Relaxed structures: KIn2

In KIn2, every In atom was replaced by Ag or Au. Each began in the structure of KIn2, and the atoms and the lattice relaxed within its symmetry.

KIn2 (Imma), relaxed in SOGGA (VASP):
{"group": "Imma", "cell": {"a": 5.028, "b": 8.558, "c": 8.54}, "sites": [["In", "8h", 0, 0.0733, 0.3409], ["K", "4e", 0, 0.25, 0.9287]]}

KIn2 (Imma), relaxed in r2SCAN+SOC (our DFT code):
{"group": "Imma", "cell": {"a": 5.082, "b": 8.652, "c": 8.69}, "sites": [["In", "8h", 0, 0.0727, 0.3404], ["K", "4e", 0, 0.25, 0.9304]]}

KIn2 (Imma), relaxed in HISS (our DFT code):
{"group": "Imma", "cell": {"a": 5.085, "b": 8.72, "c": 8.676}, "sites": [["In", "8h", 0, 0.073, 0.3399], ["K", "4e", 0, 0.25, 0.9292]]}

KAg2 (Imma), relaxed in PBEsol (our DFT code):
{"group": "Imma", "cell": {"a": 4.838, "b": 8.099, "c": 7.83}, "sites": [["Ag", "8h", 0, 0.0774, 0.3401], ["K", "4e", 0, 0.25, 0.9283]]}

KAg2 (Imma), relaxed in SOGGA (VASP):
{"group": "Imma", "cell": {"a": 4.826, "b": 8.095, "c": 7.765}, "sites": [["Ag", "8h", 0, 0.0784, 0.3401], ["K", "4e", 0, 0.25, 0.9266]]}

KAg2 (Imma), relaxed in HISS (our DFT code):
{"group": "Imma", "cell": {"a": 5.035, "b": 8.325, "c": 8.111}, "sites": [["Ag", "8h", 0, 0.0769, 0.3393], ["K", "4e", 0, 0.25, 0.9324]]}

KAg2 (Imma), relaxed in HSE06 (our DFT code):
{"group": "Imma", "cell": {"a": 5.022, "b": 8.287, "c": 8.119}, "sites": [["Ag", "8h", 0, 0.0759, 0.3392], ["K", "4e", 0, 0.25, 0.9333]]}

KAu2 (Imma), relaxed in PBEsol (our DFT code):
{"group": "Imma", "cell": {"a": 4.724, "b": 8.013, "c": 7.765}, "sites": [["Au", "8h", 0, 0.0695, 0.3397], ["K", "4e", 0, 0.25, 0.9312]]}

KAu2 (Imma), relaxed in SOGGA (VASP):
{"group": "Imma", "cell": {"a": 4.708, "b": 7.992, "c": 7.708}, "sites": [["Au", "8h", 0, 0.0708, 0.3398], ["K", "4e", 0, 0.25, 0.9296]]}

KAu2 (Imma), relaxed in r2SCAN+SOC (our DFT code):
{"group": "Imma", "cell": {"a": 4.733, "b": 8.073, "c": 7.835}, "sites": [["Au", "8h", 0, 0.0672, 0.3396], ["K", "4e", 0, 0.25, 0.9322]]}

KAu2 (Imma), relaxed in HISS (our DFT code):
{"group": "Imma", "cell": {"a": 4.841, "b": 8.157, "c": 7.928}, "sites": [["Au", "8h", 0, 0.0699, 0.3397], ["K", "4e", 0, 0.25, 0.9331]]}

KAu2 (Imma), relaxed in HSE06 (our DFT code):
{"group": "Imma", "cell": {"a": 4.837, "b": 8.148, "c": 7.954}, "sites": [["Au", "8h", 0, 0.0681, 0.3392], ["K", "4e", 0, 0.25, 0.935]]}

KAg2 (Imma), held on the lattice of KIn2, relaxed in r2SCAN (our DFT code):
{"group": "Imma", "cell": {"a": 5.085, "b": 8.66, "c": 8.699}, "sites": [["Ag", "8h", 0, 0.0814, 0.3301], ["K", "4e", 0, 0.25, 0.9431]]}

KAg2 (Imma), held on the lattice of KIn2, relaxed in PBEsol (our DFT code):
{"group": "Imma", "cell": {"a": 5.044, "b": 8.572, "c": 8.61}, "sites": [["Ag", "8h", 0, 0.0832, 0.3296], ["K", "4e", 0, 0.25, 0.9423]]}

KAg2 (Imma), held on the lattice of KIn2, relaxed in SOGGA (VASP):
{"group": "Imma", "cell": {"a": 5.028, "b": 8.558, "c": 8.54}, "sites": [["Ag", "8h", 0, 0.0837, 0.3308], ["K", "4e", 0, 0.25, 0.9407]]}

KAg2 (Imma), held on the lattice of KIn2, relaxed in HISS (our DFT code):
{"group": "Imma", "cell": {"a": 5.086, "b": 8.722, "c": 8.674}, "sites": [["Ag", "8h", 0, 0.0786, 0.3371], ["K", "4e", 0, 0.25, 0.9404]]}

KAg2 (Imma), held on the lattice of KIn2, relaxed in HSE06 (our DFT code):
{"group": "Imma", "cell": {"a": 5.108, "b": 8.708, "c": 8.743}, "sites": [["Ag", "8h", 0, 0.0779, 0.3355], ["K", "4e", 0, 0.25, 0.9426]]}
